Computed properties of Cd7S2SeTe4 (R3m)

Cd7S2SeTe4 was built from Ge7S2SeTe4 (R3m; itself made from GeTe by substitution) by replacing Ge by Cd.

Method
We optimised the atoms and lattice with plane-wave r2SCAN in VASP, keeping the symmetry. For comparison we relaxed it with PBEsol (VASP) and the machine-learned potential SevenNet-l3i5.

Computing times, on virtual CPUs of a shared Intel Xeon server
Method | k-points | One run
r2SCAN (VASP) | 8×8×8 | 4.5 min on 16 CPUs
PBEsol (VASP) | 8×8×8 | 3.6 min on 8 CPUs
SevenNet-l3i5 | n/a | under 1 s on 1 CPU
One run is the wall time to compute the 14-atom cell from scratch, at fixed geometry with those k-points, plus any analysis of its bands, orbitals and charges, which differs between methods.

A machine-learned potential finds that this structure, once disturbed, distorts and gains at least 36 meV per atom. The formation energy's elemental references include the S8 molecule. The density of states is a broadened average over interpolated bands, and can be 20% or more from the value at the Fermi level itself.

Structure
The crystal is trigonal (R3m). Its primitive cell in fractional coordinates:
a, b, c = 4.133, 4.133, 23.922 Å; α, β, γ = 94.96°, 94.96°, 60°
S 0.9262 0.9262 0.7786
S 0.4998 0.4998 0.4994
Cd 0.998 0.998 0.994
Cd 0.2801 0.2801 0.8402
Cd 0.5716 0.5716 0.7149
Cd 0.854 0.854 0.5621
Cd 0.1457 0.1457 0.4372
Cd 0.4343 0.4343 0.3028
Cd 0.7162 0.7162 0.1487
Se 0.7898 0.7898 0.3693
Te 0.6393 0.6393 0.918
Te 0.213 0.213 0.6389
Te 0.0749 0.0749 0.2247
Te 0.3571 0.3571 0.0713

Properties
Formation energy (eV/atom): r2SCAN gives −0.479, PBEsol gives −0.334, SevenNet-l3i5 gives −0.350
Volume per atom (Å³): r2SCAN gives 25.15, PBEsol gives 24.24, SevenNet-l3i5 gives 25.64
Density of states within 0.4 eV of E_F (states/eV per atom): r2SCAN gives 0.23, PBEsol gives 0.27

It has no band gap in r2SCAN, and the states at the Fermi level are mainly Te p.

Stability
At 0 K, SevenNet-l3i5 finds it unstable, with imaginary vibration at the zone centre (down to 48i cm⁻¹).